Tetragonal Sc2InAl2N5 from first principles

The starting structure is that of ScN (Fm-3m), with 1/5 of the Sc replaced by In and 2/5 of the Sc replaced by Al in one ordered arrangement.

Structure relaxed by PBEsol in the program VASP. Also run on that structure: r2SCAN (VASP). Relaxed separately: the machine-learned potential MACE-MPA-0+D3(BJ).

Computing times, on virtual CPUs of a shared server
Method | k-points | One run
PBEsol (VASP) | 7×7×7 | 1.7 min on 1 CPU
r2SCAN (VASP) | 7×7×7 | 5 min on 1 CPU
MACE-MPA-0+D3(BJ) | n/a | under 1 s on 1 CPU
One run is the wall time to compute the 10-atom cell from scratch, at fixed geometry with those k-points, plus any analysis of its bands, orbitals and charges, which differs between methods.

A machine-learned potential finds that this structure, once disturbed, distorts and gains at least 8 meV per atom.

Band gap (eV): PBEsol gives 0.71, r2SCAN gives 1.20
Formation energy (eV/atom): PBEsol gives −1.247, MACE-MPA-0+D3(BJ) gives −1.278
Volume per atom (Å³): PBEsol gives 10.51, MACE-MPA-0+D3(BJ) gives 10.57
Bulk modulus (GPa): MACE-MPA-0+D3(BJ) gives 214

In PBEsol the gap is direct; the valence edge is mainly N p; the conduction edge is mainly Sc d.

At 0 K, PBEsol finds no imaginary vibration at the zone centre, though MACE-MPA-0+D3(BJ) finds it unstable, with imaginary vibration at the zone centre (down to 100i cm⁻¹).

The crystal is tetragonal (I4/mmm). Its primitive cell in JSON:
{"lattice_angstrom": [[0.0, 0.0, -3.1143], [0.0, -3.1143, 0.0], [-10.8356, 1.5571, -1.5571]], "species": ["N", "N", "N", "N", "N", "Al", "Al", "Sc", "Sc", "In"], "fractional": [[0.8884, 0.1116, 0.2233], [0.2931, 0.7069, 0.4138], [0.7069, 0.2931, 0.5862], [0.1116, 0.8884, 0.7767], [0.5, 0.5, 0.0], [0.7955, 0.2045, 0.4089], [0.2045, 0.7955, 0.5911], [0.3907, 0.6093, 0.2187], [0.6093, 0.3907, 0.7813], [0.0, 0.0, 0.0]]}